Relaxed structures: NaLiNi2O4

Biaxial strain was applied to NaLiNi2O4 in the (001) plane. Positive strain is tensile. Indices refer to the conventional cell of the ordered crystal (C2/m). The atoms and the rest of the lattice relaxed, so that the only stress is the imposed one.

NaLiNi2O4 (C2/m), -2% biaxial strain in the (001) plane, spin-polarized, relaxed in PBE (VASP):
{"group": "C2/m", "cell": {"a": 9.863, "b": 2.778, "c": 5.484, "beta": 97.32}, "sites": [["Li", "2d", 0, 0.5, 0.5], ["Na", "2a", 0, 0, 0], ["Ni", "4i", 0.2473, 0.5, 0.259], ["O", "4i", 0.1401, 0, 0.3757], ["O", "4i", 0.1477, 0.5, 0.8484]]}

NaLiNi2O4 (C2/m), -1% biaxial strain in the (001) plane, spin-polarized, relaxed in PBE (VASP):
{"group": "C2/m", "cell": {"a": 9.963, "b": 2.806, "c": 5.428, "beta": 97.32}, "sites": [["Li", "2d", 0, 0.5, 0.5], ["Na", "2a", 0, 0, 0], ["Ni", "4i", 0.2472, 0.5, 0.2574], ["O", "4i", 0.1413, 0, 0.3756], ["O", "4i", 0.1485, 0.5, 0.8506]]}

NaLiNi2O4 (C2/m), +1% biaxial strain in the (001) plane, spin-polarized, relaxed in PBE (VASP):
{"group": "C2/m", "cell": {"a": 10.165, "b": 2.863, "c": 5.329, "beta": 97.58}, "sites": [["Li", "2d", 0, 0.5, 0.5], ["Na", "2a", 0, 0, 0], ["Ni", "4i", 0.2474, 0.5, 0.2552], ["O", "4i", 0.1438, 0, 0.3755], ["O", "4i", 0.1499, 0.5, 0.8539]]}

NaLiNi2O4 (C2/m), +2% biaxial strain in the (001) plane, spin-polarized, relaxed in PBE (VASP) (doubtful):
{"group": "C2/m", "cell": {"a": 10.265, "b": 2.891, "c": 5.275, "beta": 97.94}, "sites": [["Li", "2d", 0, 0.5, 0.5], ["Na", "2a", 0, 0, 0], ["Ni", "4i", 0.2475, 0.5, 0.254], ["O", "4i", 0.1452, 0, 0.3767], ["O", "4i", 0.1507, 0.5, 0.8568]]}

NaLiNi2O4 (C2/m), +2% biaxial strain in the (001) plane, other dimensions held, spin-polarized, relaxed in PBE (VASP):
{"group": "C2/m", "cell": {"a": 10.265, "b": 2.891, "c": 5.379, "beta": 97.56}, "sites": [["Li", "2d", 0, 0.5, 0.5], ["Na", "2a", 0, 0, 0], ["Ni", "4i", 0.2481, 0.5, 0.2559], ["O", "4i", 0.1455, 0, 0.3744], ["O", "4i", 0.1505, 0.5, 0.8526]]}
